Relaxed structures: In8P4As3Sb

In In8P4As3Sb, every In atom was replaced by Al or Ga. Each began in the structure of In8P4As3Sb, and the atoms and the lattice relaxed within its symmetry.

In8P4As3Sb (P3m1), relaxed in PBEsol (VASP):
{"group": "P3m1", "cell": {"a": 4.258, "c": 28.051}, "sites": [["As", "1b", "1/3", "2/3", 0.5912], ["As", "1c", "2/3", "1/3", 0.2187], ["As", "1c", "2/3", "1/3", 0.4648], ["In", "1b", "1/3", "2/3", 0.0053], ["In", "1b", "1/3", "2/3", 0.2511], ["In", "1b", "1/3", "2/3", 0.497], ["In", "1b", "1/3", "2/3", 0.743], ["In", "1c", "2/3", "1/3", 0.1246], ["In", "1c", "2/3", "1/3", 0.3704], ["In", "1c", "2/3", "1/3", 0.6235], ["In", "1c", "2/3", "1/3", 0.8865], ["P", "1b", "1/3", "2/3", 0.0964], ["P", "1b", "1/3", "2/3", 0.3423], ["P", "1c", "2/3", "1/3", 0.715], ["P", "1c", "2/3", "1/3", 0.9768], ["Sb", "1b", "1/3", "2/3", 0.8437]]}

Al8P4As3Sb (P3m1), relaxed in PBEsol (VASP):
{"group": "P3m1", "cell": {"a": 3.973, "c": 26.166}, "sites": [["Al", "1b", "1/3", "2/3", 0.0055], ["Al", "1b", "1/3", "2/3", 0.2513], ["Al", "1b", "1/3", "2/3", 0.4969], ["Al", "1b", "1/3", "2/3", 0.7422], ["Al", "1c", "2/3", "1/3", 0.1246], ["Al", "1c", "2/3", "1/3", 0.3703], ["Al", "1c", "2/3", "1/3", 0.6235], ["Al", "1c", "2/3", "1/3", 0.8868], ["As", "1b", "1/3", "2/3", 0.5911], ["As", "1c", "2/3", "1/3", 0.2189], ["As", "1c", "2/3", "1/3", 0.4646], ["P", "1b", "1/3", "2/3", 0.0965], ["P", "1b", "1/3", "2/3", 0.3423], ["P", "1c", "2/3", "1/3", 0.7145], ["P", "1c", "2/3", "1/3", 0.9774], ["Sb", "1b", "1/3", "2/3", 0.8435]]}

Ga8P4As3Sb (P3m1), relaxed in PBEsol (VASP):
{"group": "P3m1", "cell": {"a": 3.95, "c": 26.074}, "sites": [["As", "1b", "1/3", "2/3", 0.5913], ["As", "1c", "2/3", "1/3", 0.2187], ["As", "1c", "2/3", "1/3", 0.4648], ["Ga", "1b", "1/3", "2/3", 0.0054], ["Ga", "1b", "1/3", "2/3", 0.2512], ["Ga", "1b", "1/3", "2/3", 0.4971], ["Ga", "1b", "1/3", "2/3", 0.7425], ["Ga", "1c", "2/3", "1/3", 0.1244], ["Ga", "1c", "2/3", "1/3", 0.3703], ["Ga", "1c", "2/3", "1/3", 0.6238], ["Ga", "1c", "2/3", "1/3", 0.8871], ["P", "1b", "1/3", "2/3", 0.0962], ["P", "1b", "1/3", "2/3", 0.342], ["P", "1c", "2/3", "1/3", 0.7147], ["P", "1c", "2/3", "1/3", 0.9768], ["Sb", "1b", "1/3", "2/3", 0.844]]}

Ga8P4As3Sb (P3m1), held on the lattice of In8P4As3Sb, relaxed in r2SCAN (VASP):
{"group": "P3m1", "cell": {"a": 4.275, "c": 28.192}, "sites": [["As", "1b", "1/3", "2/3", 0.5912], ["As", "1c", "2/3", "1/3", 0.219], ["As", "1c", "2/3", "1/3", 0.4648], ["Ga", "1b", "1/3", "2/3", 0.0061], ["Ga", "1b", "1/3", "2/3", 0.2508], ["Ga", "1b", "1/3", "2/3", 0.4962], ["Ga", "1b", "1/3", "2/3", 0.7424], ["Ga", "1c", "2/3", "1/3", 0.1248], ["Ga", "1c", "2/3", "1/3", 0.3698], ["Ga", "1c", "2/3", "1/3", 0.6228], ["Ga", "1c", "2/3", "1/3", 0.8876], ["P", "1b", "1/3", "2/3", 0.0958], ["P", "1b", "1/3", "2/3", 0.341], ["P", "1c", "2/3", "1/3", 0.7138], ["P", "1c", "2/3", "1/3", 0.9765], ["Sb", "1b", "1/3", "2/3", 0.8474]]}

Ga8P4As3Sb (P3m1), held on the lattice of In8P4As3Sb, relaxed in PBEsol (VASP):
{"group": "P3m1", "cell": {"a": 4.258, "c": 28.051}, "sites": [["As", "1b", "1/3", "2/3", 0.5914], ["As", "1c", "2/3", "1/3", 0.2189], ["As", "1c", "2/3", "1/3", 0.4647], ["Ga", "1b", "1/3", "2/3", 0.0061], ["Ga", "1b", "1/3", "2/3", 0.2506], ["Ga", "1b", "1/3", "2/3", 0.4962], ["Ga", "1b", "1/3", "2/3", 0.7426], ["Ga", "1c", "2/3", "1/3", 0.1246], ["Ga", "1c", "2/3", "1/3", 0.3696], ["Ga", "1c", "2/3", "1/3", 0.623], ["Ga", "1c", "2/3", "1/3", 0.8877], ["P", "1b", "1/3", "2/3", 0.0958], ["P", "1b", "1/3", "2/3", 0.3409], ["P", "1c", "2/3", "1/3", 0.714], ["P", "1c", "2/3", "1/3", 0.9767], ["Sb", "1b", "1/3", "2/3", 0.8473]]}
